Relaxed structures: LiLaBi2

Films of LiLaBi2 with (100) faces were cut to different thicknesses. Each has the bulk's composition, and bare surfaces. Indices refer to the conventional cell of the ordered crystal (P4/nmm). The in-plane lattice was held at the bulk's, and all atoms relaxed.

LiLaBi2 (P4/nmm), relaxed in PBEsol (VASP):
{"group": "P4/nmm", "origin": 2, "cell": {"a": 4.525, "c": 10.621}, "sites": [["Bi", "2b", 0.25, 0.75, 0.5], ["Bi", "2c", 0.25, 0.25, 0.8389], ["La", "2c", 0.25, 0.25, 0.2545], ["Li", "2a", 0.25, 0.75, 0]]}

The (100) surface of LiLaBi2 (P4/nmm), 4.5 Å film, relaxed in PBEsol (VASP):
8
Lattice="4.5253 0 0 0 10.6197 0 0 0 15.2628" pbc="T T F"
Li 2.263 1.248 5.342
Bi 0 10.41 5.831
Bi 2.263 4.945 6.666
La 2.263 8.568 7.063
La 0 2.052 8.199
Bi 0 5.675 8.597
Bi 2.263 0.209 9.432
Li 0 9.372 9.921

The (100) surface of LiLaBi2 (P4/nmm), 6.8 Å film, relaxed in PBEsol (VASP):
12
Lattice="4.5253 0 0 0 10.6197 0 0 0 17.5256" pbc="T T F"
Bi 2.263 5.138 6.368
La 0 2.791 6.576
Li 2.263 10.478 6.979
Bi 0 9.008 7.124
Li 0 0.509 8.763
Bi 2.263 2.102 8.763
Bi 0 5.133 8.763
La 2.263 7.448 8.763
Bi 0 9.008 10.402
Li 2.263 10.478 10.547
La 0 2.791 10.95
Bi 2.263 5.138 11.158

The (100) surface of LiLaBi2 (P4/nmm), 9.1 Å film, relaxed in PBEsol (VASP):
16
Lattice="4.5253 0 0 0 10.6197 0 0 0 19.7884" pbc="T T F"
Bi 2.263 5.211 6.527
Bi 0 9.397 6.468
Li 2.263 0.055 6.697
La 0 2.561 6.792
La 2.263 7.912 8.491
Bi 0 5.226 8.652
Li 0 0.075 8.906
Bi 2.263 1.853 8.932
Bi 0 8.767 10.856
Li 2.263 10.545 10.883
Bi 2.263 5.394 11.137
La 0 2.708 11.297
La 2.263 8.059 12.997
Li 0 10.565 13.091
Bi 2.263 1.223 13.32
Bi 0 5.408 13.261
